Co2Al3 (R-3m)

The starting structure is that of Al (Fm-3m), with 2/5 of the Al replaced by Co in one ordered arrangement.

How was it computed?
Structure relaxed by PBEsol in the program VASP. Also run on that structure: LAK (VASP). Relaxed separately: the machine-learned potential PET-OMat-S.

Computing times, on virtual CPUs of a shared server
Method | k-points | One run
PBEsol (VASP) | 14×14×14 | 3.4 min on 2 CPUs
LAK (VASP) | 14×14×14 | 14 min on 8 CPUs
PET-OMat-S | n/a | under 1 s on 1 CPU
One run is the wall time to compute the 5-atom cell from scratch, at fixed geometry with those k-points, plus any analysis of its bands, orbitals and charges, which differs between methods.

The plasma energy is the unscreened one, from the bands' slopes on the Fermi surface, which was sampled on a fine grid of its own, and not on the k-mesh. It is not the plasmon's energy, which is shifted by transitions between bands. Among metals that have been measured, Drude fits to optical data mostly come within 10% of such values for simple and noble metals. They are up to about 40% lower for transition metals and their compounds, and lower still for strongly correlated ones. The mean over directions is a root mean square. Bulk Co2Al3 was computed with parallel spins. At its relaxed geometry under PBEsol, the lower of two antiparallel starts ends within 15 meV per magnetic atom, so the true order is left open.

Where are the atoms?
The crystal is trigonal (R-3m). Its primitive cell in POSCAR format:
Co2Al3
1.0
-2.7264 0 0
1.3632 -2.3611 0
1.3632 0.787 9.904
Al Co
3 2
Direct
0.414 0.207 0.621
0.586 0.793 0.379
0 0 0
0.205 0.6025 0.8075
0.795 0.3975 0.1925

What does the calculation predict?
Property | PBEsol | PET-OMat-S | LAK
Formation energy (eV/atom) | −0.225 | −0.229 | n/a
Spin moment per atom (μB) | 0.22 | n/a | 0.52
Volume per atom (Å³) | 12.75 | 13.12 | n/a
Drude plasma energy (mean over directions), in eV | 5.71 | n/a | n/a

It has no band gap in PBEsol, and the states at the Fermi level are mainly Co d. The force field EAM disagrees on the volume per atom, giving 14.23 Å³.

What is known of its stability?
At 0 K, PET-OMat-S finds no imaginary vibration in a supercell of 80 atoms.